Relaxed structures: SbTe2

One point defect at a time was put into SbTe2: Sb vacancy; Te-on-Sb antisite; Sb-on-Te antisite. The perfect cell has 27 atoms. Its lattice was held, and the atoms relaxed.

SbTe2 (P-3m1), relaxed in PBEsol (VASP):
{"group": "P-3m1", "cell": {"a": 4.383, "c": 5.543}, "sites": [["Sb", "1a", 0, 0, 0], ["Te", "2d", "1/3", "2/3", 0.685]]}

A neutral Sb vacancy in SbTe2 (P-3m1), 27-atom cell, relaxed in PBEsol (VASP):
{"group": "R-3m", "cell": {"a": 13.148, "c": 16.63}, "sites": [["Sb", "6c", 0, 0, 0.3363], ["Sb", "18f", 0, 0.3299, 0], ["Te", "18h", 0.1092, 0.5546, 0.1059], ["Te", "18h", 0.1103, 0.2205, 0.103], ["Te", "18h", 0.1107, 0.2213, 0.7726]]}

A neutral Te-on-Sb antisite in SbTe2 (P-3m1), 27-atom cell, relaxed in PBEsol (VASP):
{"group": "R-3m", "cell": {"a": 13.148, "c": 16.63}, "sites": [["Sb", "6c", 0, 0, 0.3324], ["Sb", "18f", 0, 0.3337, 0], ["Te", "3a", 0, 0, 0], ["Te", "18h", 0.1077, 0.5538, 0.7735], ["Te", "18h", 0.1091, 0.5545, 0.1055], ["Te", "18h", 0.1108, 0.2215, 0.7711]]}

A neutral Sb-on-Te antisite in SbTe2 (P-3m1), 27-atom cell, relaxed in PBEsol (VASP):
{"group": "R3m", "cell": {"a": 13.148, "c": 16.63}, "sites": [["Sb", "3a", 0, 0, 0.1097], ["Sb", "9b", 0.11, 0.555, 0.5555], ["Sb", "9b", 0.1101, 0.555, 0.8875], ["Sb", "9b", 0.1108, 0.2217, 0.5558], ["Te", "3a", 0, 0, 0.4523], ["Te", "3a", 0, 0, 0.7801], ["Te", "9b", 0.2147, 0.1074, 0.9964], ["Te", "9b", 0.2208, 0.1104, 0.326], ["Te", "9b", 0.2213, 0.4426, 0.3274], ["Te", "18c", 0.0011, 0.3315, 0.452]]}
